Computed properties of YSc3In2P5N (C2/m)

YSc3In2P5N was built from YSc3In2N6 (C2/m; itself made from ScN by substitution) by replacing 83.3% of the N by P in an ordered pattern.

Method
PBEsol: plane-wave DFT (GPAW), gave the structure
MACE-MPA-0: machine-learned potential, relaxed for itself

Computing times, on virtual CPUs of a shared server
Method | k-points | One run
PBEsol (GPAW) | 8×8×5 | 21 min on 8 CPUs
MACE-MPA-0 | n/a | under 1 s on 1 CPU
One run is the wall time to compute the 12-atom cell from scratch, at fixed geometry with those k-points, plus any analysis of its bands, orbitals and charges, which differs between methods.

A machine-learned potential finds that this structure, once disturbed, distorts and gains at least 27 meV per atom. The density of states is a broadened average over interpolated bands, and can be 20% or more from the value at the Fermi level itself. The formation energy's elemental references include orthorhombic P.

Structure
The crystal is monoclinic (C2/m). Its primitive cell in POSCAR format:
YSc3In2P5N
1.0
5.9271 -2.6689 -0.0514
5.9271 2.6689 -0.0514
-2.4326 0 7.0734
N P Sc Y In
1 5 3 1 2
Direct
0 0 0.5
0.6698 0.6698 0.8258
0 0 0
0.3302 0.3302 0.1742
0.6729 0.6729 0.3441
0.3271 0.3271 0.6559
0.1446 0.1446 0.7894
0.8554 0.8554 0.2106
0.5 0.5 0.5
0.5 0.5 0
0.1472 0.1472 0.3498
0.8528 0.8528 0.6502

Properties
Formation energy (eV/atom): PBEsol gives −0.893, MACE-MPA-0 gives −0.836
Volume per atom (Å³): PBEsol gives 18.59, MACE-MPA-0 gives 19.10
Bulk modulus (GPa): MACE-MPA-0 gives 82
Density of states within 0.4 eV of E_F (states/eV per atom): PBEsol gives 0.20

It has no band gap in PBEsol, and the states at the Fermi level are mainly P p and Sc d.

Stability
At 0 K, MACE-MPA-0 finds it unstable, with imaginary vibration at the zone centre (down to 242i cm⁻¹).